Crystal record: SrCaMg4Ga2Sn2 (Amm2)

SrCaMg4Ga2Sn2 was modelled from SrMg2GaSn (I4mm) by replacing 50% of the Sr by Ca in an ordered pattern.

We optimised the atoms and lattice with plane-wave r2SCAN in our DFT code, keeping the symmetry. For comparison we relaxed it with the hybrid HSE06 (our DFT code), PBEsol (our DFT code) and the machine-learned potential MACE-MPA-0.

Computing times, on virtual CPUs of a shared AMD EPYC server
Method | k-points | One run
r2SCAN (our DFT code) | 5×5×5 | 81 s on 1 CPU
r2SCAN (VASP) | 5×5×5 | not given
PBEsol (our DFT code) | 5×5×5 | 44 s on 1 CPU
MS-B86bl (VASP) | 5×5×5 | not given
r2SCAN+SOC (our DFT code) | 5×5×5 | 93 s on 2 CPUs
HSE06 (our DFT code) | 5×5×5 | 58 s on 6 CPUs
MACE-MPA-0 | n/a | under 1 s on 1 CPU
One run is the wall time to compute the 10-atom cell from scratch, at fixed geometry with those k-points, plus any analysis of its bands, orbitals and charges, which differs between methods.

HSE06 tends to make a metal's bands too wide and its moments too large, so a GGA is often nearer to measurement. The density of states is a broadened average over interpolated bands, and can be 20% or more from the value at the Fermi level itself.

Formation energy (eV/atom): r2SCAN gives −0.449, HSE06 gives −0.415, PBEsol gives −0.411, MACE-MPA-0 gives −0.385
Volume per atom (Å³): r2SCAN gives 25.19, HSE06 gives 25.44, PBEsol gives 24.72, MACE-MPA-0 gives 25.70
Bulk modulus (GPa): HSE06 gives 44, PBEsol gives 45, MACE-MPA-0 gives 40
Density of states within 0.4 eV of E_F (states/eV per atom): r2SCAN gives 0.26, HSE06 gives 0.23, PBEsol gives 0.30
Shear modulus (GPa): HSE06 gives 33, PBEsol gives 31, MACE-MPA-0 gives 23
Debye temperature from elasticity (K): HSE06 gives 322, PBEsol gives 315, MACE-MPA-0 gives 272

It has no band gap in r2SCAN, and the states at the Fermi level are mainly Ga p and Sn p. It has none in HSE06 either. Local-orbital optB88-vdW in the program CP2K has no result, as it failed a test of convergence.

At 0 K, r2SCAN finds no imaginary vibration at the zone centre.

Orthorhombic, Amm2 (No. 38), with a = 6.439 Å, b = 6.445 Å, c = 12.141 Å
Mg 8f (0.249, 0.250, 0.2418)
Ga 2b (1/2, 0, 0.1115), 2a (0, 0, 0.6118)
Ca 2a (0, 0, 0.0001)
Sr 2b (1/2, 0, 0.5002)
Sn 2a (0, 0, 0.3928), 2b (1/2, 0, 0.8927)